Relaxed structures: Pb5Ge3O8

Biaxial strain was applied to Pb5Ge3O8 in the (010) plane. Positive strain is tensile. Indices refer to the conventional cell of the ordered crystal (Cm). The atoms and the rest of the lattice relaxed, so that the only stress is the imposed one.

Pb5Ge3O8 (Cm), -1% biaxial strain in the (010) plane, relaxed in rev-vdW-DF2 (VASP):
{"group": "Cm", "cell": {"a": 4.941, "b": 4.896, "c": 23.092, "beta": 90.96}, "sites": [["Ge", "2a", 0.0335, 0.5, 0.8933], ["Ge", "2a", 0.0776, 0.5, 0.1385], ["Ge", "2a", 0.4266, 0.5, 0.2415], ["O", "2a", 0.0391, 0.5, 0.2205], ["O", "2a", 0.12, 0.5, 0.9763], ["O", "2a", 0.1594, 0, 0.91], ["O", "2a", 0.4427, 0.5, 0.3994], ["O", "2a", 0.4471, 0, 0.4725], ["O", "2a", 0.4487, 0.5, 0.6616], ["O", "2a", 0.4554, 0, 0.7349], ["O", "2a", 0.4632, 0.5, 0.158], ["Pb", "2a", 0.0827, 0, 0.0049], ["Pb", "2a", 0.4315, 0, 0.3757], ["Pb", "2a", 0.4458, 0.5, 0.4979], ["Pb", "2a", 0.4589, 0, 0.638], ["Pb", "2a", 0.4677, 0.5, 0.7602]]}

Pb5Ge3O8 (Cm), -2% biaxial strain in the (010) plane, relaxed in rev-vdW-DF2 (VASP):
{"group": "Cm", "cell": {"a": 4.891, "b": 4.913, "c": 22.859, "beta": 90.96}, "sites": [["Ge", "2a", 0.0702, 0, 0.7579], ["Ge", "2a", 0.4229, 0, 0.862], ["Ge", "2a", 0.4705, 0, 0.107], ["O", "2a", 0.0333, 0, 0.8423], ["O", "2a", 0.0391, 0.5, 0.2649], ["O", "2a", 0.0456, 0, 0.3388], ["O", "2a", 0.0534, 0.5, 0.5274], ["O", "2a", 0.0584, 0, 0.6012], ["O", "2a", 0.3481, 0.5, 0.0903], ["O", "2a", 0.3859, 0, 0.0231], ["O", "2a", 0.462, 0, 0.7792], ["Pb", "2a", 0.0345, 0, 0.2392], ["Pb", "2a", 0.0437, 0.5, 0.3628], ["Pb", "2a", 0.0511, 0, 0.5015], ["Pb", "2a", 0.0631, 0.5, 0.6252], ["Pb", "2a", 0.4184, 0.5, 0.9942]]}

Pb5Ge3O8 (Cm), -3% biaxial strain in the (010) plane, relaxed in rev-vdW-DF2 (VASP):
{"group": "Cm", "cell": {"a": 4.841, "b": 4.931, "c": 22.625, "beta": 90.96}, "sites": [["Ge", "2a", 0.0672, 0, 0.7575], ["Ge", "2a", 0.4233, 0, 0.8626], ["Ge", "2a", 0.4718, 0, 0.1075], ["O", "2a", 0.0298, 0, 0.8427], ["O", "2a", 0.0367, 0.5, 0.2646], ["O", "2a", 0.0432, 0, 0.3391], ["O", "2a", 0.0543, 0.5, 0.5272], ["O", "2a", 0.0594, 0, 0.6015], ["O", "2a", 0.3531, 0.5, 0.0907], ["O", "2a", 0.3893, 0, 0.0227], ["O", "2a", 0.4632, 0, 0.779], ["Pb", "2a", 0.0339, 0, 0.2383], ["Pb", "2a", 0.0434, 0.5, 0.3634], ["Pb", "2a", 0.0515, 0, 0.5008], ["Pb", "2a", 0.0629, 0.5, 0.626], ["Pb", "2a", 0.4171, 0.5, 0.9933]]}

Pb5Ge3O8 (Cm), -3% biaxial strain in the (010) plane, other dimensions held, relaxed in rev-vdW-DF2 (VASP):
{"group": "Cm", "cell": {"a": 4.841, "b": 4.877, "c": 22.625, "beta": 90.96}, "sites": [["Ge", "2a", 0.067, 0, 0.7573], ["Ge", "2a", 0.4242, 0, 0.8627], ["Ge", "2a", 0.473, 0, 0.1076], ["O", "2a", 0.0299, 0, 0.8427], ["O", "2a", 0.0361, 0.5, 0.2647], ["O", "2a", 0.0426, 0, 0.3388], ["O", "2a", 0.0528, 0.5, 0.5276], ["O", "2a", 0.0579, 0, 0.6015], ["O", "2a", 0.3551, 0.5, 0.0905], ["O", "2a", 0.3907, 0, 0.0227], ["O", "2a", 0.4641, 0, 0.7791], ["Pb", "2a", 0.0335, 0, 0.2379], ["Pb", "2a", 0.0425, 0.5, 0.3637], ["Pb", "2a", 0.0504, 0, 0.5006], ["Pb", "2a", 0.0618, 0.5, 0.6265], ["Pb", "2a", 0.4184, 0.5, 0.993]]}
